Relaxed structures: ThReB4

In ThReB4, one Re atom in 4 was replaced by Mn, Fe or W. All runs used one cell of 24 atoms, in which the atoms and the lattice relaxed.

Mn substituting for Re in ThReB4 (Cmmm), 1 in 4, relaxed in r2SCAN (doubtful: a missing or small moment may come from starting with too little spin, or none):
{"group": "Imm2", "cell": {"a": 7.414, "b": 9.549, "c": 7.454}, "sites": [["B", "4c", 0.2465, 0, 0.6329], ["B", "4c", 0.2497, 0, 0.3689], ["B", "8e", 0.2475, 0.0888, 0.9997], ["B", "8e", 0.2478, 0.1542, 0.7813], ["B", "8e", 0.25, 0.1549, 0.2187], ["Mn", "2a", 0, 0, 0.8161], ["Re", "2a", 0, 0, 0.1767], ["Re", "2b", 0, 0.5, 0.3193], ["Re", "2b", 0, 0.5, 0.6807], ["Th", "4d", 0, 0.1975, 0.5017], ["Th", "4d", 0, 0.3007, 0.0006]]}

Mn substituting for Re in ThReB4 (Cmmm), 1 in 4, relaxed in PBEsol:
{"group": "Imm2", "cell": {"a": 7.325, "b": 9.511, "c": 7.411}, "sites": [["B", "4c", 0.2458, 0, 0.6319], ["B", "4c", 0.2493, 0, 0.3705], ["B", "8e", 0.247, 0.0891, 0.9995], ["B", "8e", 0.2474, 0.1543, 0.7802], ["B", "8e", 0.25, 0.1553, 0.2197], ["Mn", "2a", 0, 0, 0.8181], ["Re", "2a", 0, 0, 0.1753], ["Re", "2b", 0, 0.5, 0.3206], ["Re", "2b", 0, 0.5, 0.6804], ["Th", "4d", 0, 0.198, 0.5012], ["Th", "4d", 0, 0.301, 0.0007]]}

Fe substituting for Re in ThReB4 (Cmmm), 1 in 4, spin-polarized, relaxed in r2SCAN:
{"group": "Imm2", "cell": {"a": 7.449, "b": 9.568, "c": 7.46}, "sites": [["B", "4c", 0.2492, 0, 0.633], ["B", "4c", 0.2498, 0.5, 0.8682], ["B", "8e", 0.2476, 0.3453, 0.2806], ["B", "8e", 0.2488, 0.1548, 0.2197], ["B", "8e", 0.2494, 0.4108, 0.5014], ["Fe", "2a", 0, 0, 0.8191], ["Re", "2a", 0, 0, 0.1713], ["Re", "2b", 0, 0.5, 0.3201], ["Re", "2b", 0, 0.5, 0.6793], ["Th", "4d", 0, 0.1985, 0.4997], ["Th", "4d", 0, 0.3009, 0.0008]]}

Fe substituting for Re in ThReB4 (Cmmm), 1 in 4, spin-polarized, relaxed in PBEsol:
{"group": "Imm2", "cell": {"a": 7.31, "b": 9.518, "c": 7.417}, "sites": [["B", "4c", 0.246, 0, 0.6315], ["B", "4c", 0.2495, 0, 0.3707], ["B", "8e", 0.2481, 0.089, 0.0005], ["B", "8e", 0.2483, 0.1542, 0.7802], ["B", "8e", 0.2497, 0.3445, 0.7199], ["Fe", "2a", 0, 0, 0.8108], ["Re", "2a", 0, 0, 0.1756], ["Re", "2b", 0, 0.5, 0.3213], ["Re", "2b", 0, 0.5, 0.6811], ["Th", "4d", 0, 0.1983, 0.5004], ["Th", "4d", 0, 0.3002, 0.0015]]}

W substituting for Re in ThReB4 (Cmmm), 1 in 4, relaxed in r2SCAN:
{"group": "Imm2", "cell": {"a": 7.506, "b": 9.585, "c": 7.48}, "sites": [["B", "4c", 0.2492, 0.5, 0.1302], ["B", "4c", 0.2499, 0.5, 0.869], ["B", "8e", 0.2491, 0.4108, 0.5006], ["B", "8e", 0.2494, 0.1547, 0.2194], ["B", "8e", 0.2497, 0.1554, 0.7812], ["Re", "2a", 0, 0, 0.1762], ["Re", "2b", 0, 0.5, 0.3176], ["Re", "2b", 0, 0.5, 0.6795], ["Th", "4d", 0, 0.1994, 0.4995], ["Th", "4d", 0, 0.3031, 0.9997], ["W", "2a", 0, 0, 0.8251]]}

W substituting for Re in ThReB4 (Cmmm), 1 in 4, relaxed in PBEsol:
{"group": "Imm2", "cell": {"a": 7.421, "b": 9.541, "c": 7.442}, "sites": [["B", "4c", 0.249, 0.5, 0.1286], ["B", "4c", 0.2498, 0.5, 0.8704], ["B", "8e", 0.2491, 0.4105, 0.5007], ["B", "8e", 0.2495, 0.155, 0.2204], ["B", "8e", 0.2498, 0.1557, 0.7802], ["Re", "2a", 0, 0, 0.1764], ["Re", "2b", 0, 0.5, 0.3182], ["Re", "2b", 0, 0.5, 0.679], ["Th", "4d", 0, 0.1994, 0.4995], ["Th", "4d", 0, 0.3026, 0.9997], ["W", "2a", 0, 0, 0.8248]]}
